Relaxed structures: Ga3AlN4

In Ga3AlN4, one Al atom in 4 was replaced by In or Sn. All runs used one cell of 32 atoms, in which the atoms and the lattice relaxed.

Ga3AlN4 (Fmm2), relaxed in r2SCAN (our DFT code):
{"group": "Fmm2", "cell": {"a": 6.317, "b": 12.633, "c": 8.926}, "sites": [["Al", "8c", 0, 0.1238, 0.1248], ["Ga", "8b", 0.25, 0.25, 0.375], ["Ga", "8c", 0, 0.1263, 0.6252], ["Ga", "8d", 0.2495, 0, 0.875], ["N", "4a", 0, 0, 0.0048], ["N", "4a", 0, 0, 0.5007], ["N", "8c", 0, 0.2458, 0.0026], ["N", "16e", 0.2442, 0.125, 0.2473]]}

Ga3AlN4 (Fmm2), relaxed in BEEF-vdW (VASP):
{"group": "Fmm2", "cell": {"a": 6.399, "b": 12.796, "c": 9.041}, "sites": [["Al", "8c", 0, 0.1236, 0.1248], ["Ga", "8b", 0.25, 0.25, 0.375], ["Ga", "8c", 0, 0.1265, 0.6252], ["Ga", "8d", 0.2494, 0, 0.875], ["N", "4a", 0, 0, 0.0057], ["N", "4a", 0, 0, 0.5008], ["N", "8c", 0, 0.245, 0.003], ["N", "16e", 0.2432, 0.125, 0.2469]]}

Ga3AlN4 (Fmm2), relaxed in HISS+SOC (our DFT code):
{"group": "Fmm2", "cell": {"a": 6.273, "b": 12.55, "c": 8.871}, "sites": [["Al", "8c", 0, 0.1239, 0.1249], ["Ga", "8b", 0.25, 0.25, 0.375], ["Ga", "8c", 0, 0.1262, 0.6251], ["Ga", "8d", 0.2497, 0, 0.875], ["N", "4a", 0, 0, 0.0042], ["N", "4a", 0, 0, 0.5007], ["N", "8c", 0, 0.2461, 0.0023], ["N", "16e", 0.2448, 0.125, 0.2476]]}

In substituting for Al in Ga3AlN4 (Fmm2), 1 in 4, relaxed in r2SCAN (our DFT code):
32
Lattice="-6.3716 0 0 0 6.3726 4.5007 0 6.3728 -4.501" pbc="T T T"
N -3.186 6.391 -4.484
N 0 6.346 -4.404
Ga -3.186 4.792 -3.377
Al 0 7.952 -3.368
N -4.823 4.742 -2.29
N -1.549 4.742 -2.29
N -4.814 7.965 -2.276
N -1.557 7.965 -2.276
Ga -4.795 6.345 -1.173
Ga -1.577 6.345 -1.173
Ga -4.798 9.587 -1.173
Ga -1.574 9.587 -1.173
Ga -4.799 3.2 -1.078
Ga -1.573 3.2 -1.078
N -3.186 6.207 -0.095
N -3.186 9.67 -0.109
N -3.186 3.216 0.036
N 0 6.391 -0.015
N 0 9.599 0.001
N 0 3.164 0.079
Ga -3.186 1.607 1.132
Al -3.186 4.766 1.114
Ga 0 4.807 1.126
In -3.186 7.947 1.111
Ga 0 7.983 1.131
Al 0 11.129 1.123
N -4.748 4.817 2.209
N -1.624 4.817 2.209
N -4.881 7.966 2.355
N -1.491 7.966 2.355
Ga -4.802 6.358 3.422
Ga -1.57 6.358 3.422

In substituting for Al in Ga3AlN4 (Fmm2), 1 in 4, relaxed in PBEsol (our DFT code):
32
Lattice="-6.3732 0 0 0 6.3737 4.5013 0 6.3739 -4.5016" pbc="T T T"
N -3.187 6.391 -4.485
N 0 6.347 -4.408
Ga -3.187 4.792 -3.376
Al 0 7.954 -3.369
N -4.821 4.743 -2.289
N -1.552 4.743 -2.289
N -4.813 7.967 -2.276
N -1.56 7.967 -2.276
Ga -4.796 6.348 -1.173
Ga -1.577 6.348 -1.173
Ga -4.799 9.587 -1.173
Ga -1.574 9.587 -1.173
Ga -4.799 3.202 -1.078
Ga -1.574 3.202 -1.078
N -3.187 6.211 -0.095
N -3.187 9.67 -0.107
N -3.187 3.215 0.034
N 0 6.392 -0.015
N 0 9.597 -0.001
N 0 3.167 0.077
Ga -3.187 1.606 1.132
Al -3.187 4.767 1.116
Ga 0 4.809 1.126
In -3.187 7.949 1.112
Ga 0 7.984 1.13
Al 0 11.13 1.123
N -4.751 4.817 2.211
N -1.622 4.817 2.211
N -4.881 7.967 2.354
N -1.492 7.967 2.354
Ga -4.802 6.359 3.422
Ga -1.571 6.359 3.422

In substituting for Al in Ga3AlN4 (Fmm2), 1 in 4, relaxed in BEEF-vdW (VASP):
32
Lattice="-6.4563 0 0 0 6.4562 4.5593 0 6.4567 -4.5601" pbc="T T T"
N 0 6.43 -4.454
N -3.228 6.475 -4.543
Ga -3.228 4.853 -3.421
Al 0 8.054 -3.413
N -4.894 4.805 -2.324
N -1.562 4.805 -2.324
N -4.885 8.07 -2.312
N -1.571 8.07 -2.312
Ga -4.859 6.429 -1.188
Ga -1.597 6.429 -1.188
Ga -4.862 9.712 -1.189
Ga -1.594 9.712 -1.189
Ga -4.864 3.242 -1.091
Ga -1.593 3.242 -1.091
N -3.228 6.283 -0.093
N -3.228 9.792 -0.11
N -3.228 3.267 0.04
N 0 6.475 -0.014
N 0 9.736 0.005
N 0 3.195 0.085
Ga -3.228 1.631 1.147
Al -3.228 4.83 1.128
Ga 0 4.868 1.141
In -3.228 8.048 1.127
Ga 0 8.092 1.146
Al 0 11.279 1.137
N -4.804 4.879 2.233
N -1.652 4.879 2.233
N -4.945 8.071 2.385
N -1.512 8.071 2.385
Ga -4.866 6.441 3.467
Ga -1.59 6.441 3.467

In substituting for Al in Ga3AlN4 (Fmm2), 1 in 4, relaxed in HSE06 (our DFT code):
32
Lattice="-6.3686 0 0 0 6.37 4.4999 0 6.37 -4.5" pbc="T T T"
N -3.184 6.388 -4.483
N 0 6.344 -4.405
Ga -3.184 4.788 -3.377
Al 0 7.949 -3.366
N -4.82 4.74 -2.289
N -1.549 4.74 -2.289
N -4.811 7.962 -2.275
N -1.557 7.962 -2.275
Ga -4.794 6.342 -1.172
Ga -1.575 6.342 -1.172
Ga -4.795 9.583 -1.172
Ga -1.574 9.583 -1.172
Ga -4.797 3.198 -1.078
Ga -1.572 3.198 -1.078
N -3.184 6.209 -0.093
N -3.184 9.66 -0.105
N -3.184 3.215 0.035
N 0 6.388 -0.014
N 0 9.595 0.001
N 0 3.162 0.078
Ga -3.184 1.606 1.132
Al -3.184 4.765 1.114
Ga 0 4.805 1.126
In -3.184 7.942 1.112
Ga 0 7.981 1.132
Al 0 11.125 1.123
N -4.746 4.815 2.209
N -1.623 4.815 2.209
N -4.875 7.963 2.351
N -1.494 7.963 2.351
Ga -4.798 6.356 3.421
Ga -1.57 6.356 3.421

In substituting for Al in Ga3AlN4 (Fmm2), 1 in 4, relaxed in HISS+SOC (our DFT code):
32
Lattice="-6.3264 0 0 0 6.3287 4.4717 0 6.3286 -4.4716" pbc="T T T"
N -3.163 6.346 -4.456
N 0 6.303 -4.382
Ga -3.163 4.758 -3.357
Al 0 7.898 -3.345
N -4.784 4.711 -2.272
N -1.542 4.711 -2.272
N -4.776 7.911 -2.258
N -1.55 7.911 -2.258
Ga -4.761 6.301 -1.163
Ga -1.565 6.301 -1.163
Ga -4.762 9.52 -1.163
Ga -1.564 9.52 -1.163
Ga -4.765 3.177 -1.073
Ga -1.561 3.177 -1.073
N -3.163 6.174 -0.091
N -3.163 9.596 -0.102
N -3.163 3.191 0.032
N 0 6.346 -0.014
N 0 9.528 0
N 0 3.145 0.074
Ga -3.163 1.595 1.124
Al -3.163 4.733 1.106
Ga 0 4.774 1.119
In -3.163 7.892 1.105
Ga 0 7.927 1.125
Al 0 11.052 1.116
N -4.718 4.782 2.198
N -1.609 4.782 2.198
N -4.841 7.911 2.334
N -1.485 7.911 2.334
Ga -4.766 6.316 3.398
Ga -1.56 6.316 3.398

Sn substituting for Al in Ga3AlN4 (Fmm2), 1 in 4, relaxed in r2SCAN (our DFT code):
32
Lattice="-6.3869 0 0 0 6.3854 4.5147 0 6.3849 -4.514" pbc="T T T"
N -3.193 6.398 -4.499
N 0 6.36 -4.425
Ga -3.193 4.811 -3.372
Al 0 7.966 -3.386
N -4.835 4.76 -2.293
N -1.552 4.76 -2.293
N -4.828 7.98 -2.291
N -1.559 7.98 -2.291
Ga -4.818 6.366 -1.179
Ga -1.569 6.366 -1.179
Ga -4.821 9.596 -1.18
Ga -1.566 9.596 -1.18
Ga -4.81 3.223 -1.076
Ga -1.577 3.223 -1.076
N -3.193 6.247 -0.069
N -3.193 9.66 -0.086
N -3.193 3.23 0.035
N 0 6.397 -0.011
N 0 9.625 0.004
N 0 3.164 0.07
Ga -3.193 1.61 1.132
Al -3.193 4.766 1.132
Ga 0 4.809 1.13
Sn -3.193 7.965 1.125
Ga 0 8 1.11
Al 0 11.156 1.127
N -4.758 4.817 2.219
N -1.629 4.817 2.219
N -4.877 7.982 2.345
N -1.51 7.982 2.345
Ga -4.811 6.353 3.438
Ga -1.575 6.353 3.438

Sn substituting for Al in Ga3AlN4 (Fmm2), 1 in 4, relaxed in PBEsol (our DFT code):
32
Lattice="-6.3882 0 0 0 6.3864 4.514 0 6.3859 -4.5133" pbc="T T T"
N -3.194 6.399 -4.498
N 0 6.362 -4.429
Ga -3.194 4.812 -3.37
Al 0 7.968 -3.386
N -4.834 4.762 -2.291
N -1.555 4.762 -2.291
N -4.826 7.982 -2.289
N -1.562 7.982 -2.289
Ga -4.82 6.369 -1.179
Ga -1.568 6.369 -1.179
Ga -4.822 9.597 -1.18
Ga -1.566 9.597 -1.18
Ga -4.809 3.225 -1.076
Ga -1.579 3.225 -1.076
N -3.194 6.252 -0.069
N -3.194 9.661 -0.084
N -3.194 3.228 0.033
N 0 6.398 -0.011
N 0 9.623 0.003
N 0 3.167 0.067
Ga -3.194 1.61 1.132
Al -3.194 4.766 1.134
Ga 0 4.81 1.131
Sn -3.194 7.967 1.126
Ga 0 8 1.108
Al 0 11.158 1.127
N -4.761 4.817 2.221
N -1.627 4.817 2.221
N -4.878 7.983 2.344
N -1.51 7.983 2.344
Ga -4.812 6.353 3.437
Ga -1.576 6.353 3.437

Sn substituting for Al in Ga3AlN4 (Fmm2), 1 in 4, relaxed in BEEF-vdW (VASP):
32
Lattice="-6.4776 0 0 0 6.4788 4.5769 0 6.4796 -4.578" pbc="T T T"
N -3.239 6.495 -4.56
N 0 6.453 -4.476
Ga -3.239 4.881 -3.42
Al 0 8.081 -3.434
N -4.912 4.829 -2.331
N -1.565 4.829 -2.331
N -4.904 8.098 -2.329
N -1.574 8.098 -2.329
Ga -4.887 6.459 -1.198
Ga -1.591 6.459 -1.198
Ga -4.889 9.739 -1.199
Ga -1.589 9.739 -1.199
Ga -4.879 3.27 -1.09
Ga -1.598 3.27 -1.09
N -3.239 6.323 -0.073
N -3.239 9.806 -0.093
N -3.239 3.286 0.042
N 0 6.493 -0.013
N 0 9.777 0.005
N 0 3.202 0.079
Ga -3.239 1.637 1.147
Al -3.239 4.837 1.146
Ga 0 4.88 1.146
Sn -3.239 8.08 1.137
Ga 0 8.121 1.125
Al 0 11.322 1.142
N -4.819 4.89 2.243
N -1.659 4.89 2.243
N -4.949 8.099 2.381
N -1.529 8.099 2.381
Ga -4.881 6.448 3.486
Ga -1.597 6.448 3.486

Sn substituting for Al in Ga3AlN4 (Fmm2), 1 in 4, relaxed in HSE06 (our DFT code):
32
Lattice="-6.385 0 0 0 6.3862 4.5155 0 6.386 -4.5153" pbc="T T T"
N -3.192 6.399 -4.499
N 0 6.362 -4.428
Ga -3.192 4.81 -3.376
Al 0 7.967 -3.388
N -4.832 4.762 -2.293
N -1.553 4.762 -2.293
N -4.826 7.982 -2.291
N -1.559 7.982 -2.291
Ga -4.818 6.368 -1.177
Ga -1.567 6.368 -1.177
Ga -4.818 9.598 -1.178
Ga -1.567 9.598 -1.178
Ga -4.807 3.223 -1.075
Ga -1.578 3.223 -1.075
N -3.192 6.255 -0.064
N -3.192 9.655 -0.082
N -3.192 3.231 0.035
N 0 6.398 -0.011
N 0 9.627 0.003
N 0 3.164 0.069
Ga -3.192 1.611 1.129
Al -3.192 4.767 1.131
Ga 0 4.81 1.128
Sn -3.192 7.967 1.12
Ga 0 8.001 1.109
Al 0 11.159 1.127
N -4.757 4.818 2.22
N -1.628 4.818 2.22
N -4.866 7.982 2.341
N -1.519 7.982 2.341
Ga -4.809 6.355 3.44
Ga -1.576 6.355 3.44
